HfRu2TiN2 (Pm)

This crystal was modelled from HfZr2TiN2 (Pm; itself made from Hf2N by substitution) by replacing Zr by Ru.

How was it computed?
VASP relaxed the cell in r2SCAN, with PBE PAW potentials (N, Ti_sv, Ru_pv, Hf_pv), a 520 eV cutoff, Gaussian smearing of 0.1 eV. That geometry also served for WC (GPAW). A copy was also relaxed with PBEsol (VASP) and the machine-learned potential SevenNet-l3i5.

Computing times, on virtual CPUs of a shared Intel Xeon server
Method | k-points | One run
r2SCAN (VASP) | 7×11×7 | not given
PBEsol (VASP) | 7×11×7 | not given
WC (GPAW) | 7×11×7 | 4.2 min on 4 CPUs
SCAN (VASP) | 7×11×7 | not given
HSEsol (VASP) | 4×6×4 | not given
SevenNet-l3i5 | n/a | under 1 s on 1 CPU
One run is the wall time to compute the 6-atom cell from scratch, at fixed geometry with those k-points, plus any analysis of its bands, orbitals and charges, which differs between methods.

The density of states is a broadened average over interpolated bands, and can be 20% or more from the value at the Fermi level itself.

Where are the atoms?
The crystal is monoclinic, Pm (No. 6), with a = 4.877 Å, b = 3.071 Å, c = 4.980 Å, β = 93.0°. Its sites are N 1a (0.013, 0, 0.011), 1b (0.489, 1/2, 0.532); Ti 1a (0.253, 0, 0.368); Ru 1a (0.766, 0, 0.597), 1b (0.243, 1/2, 0.854); Hf 1b (0.735, 1/2, 0.139).

What is known of its stability?
At 0 K, SevenNet-l3i5 finds no imaginary vibration in a supercell of 48 atoms.

What does the calculation predict?
Method | Formation energy (eV/atom) | Volume per atom (Å³) | Bulk modulus (GPa) | Density of states at E_F (states/eV per atom)
r2SCAN | −0.698 | 12.41 | n/a | 0.35
PBEsol | −0.707 | 12.12 | n/a | 0.54
SevenNet-l3i5 | −0.658 | 12.34 | 234 | n/a
WC | n/a | n/a | n/a | 0.43

It has no band gap in r2SCAN.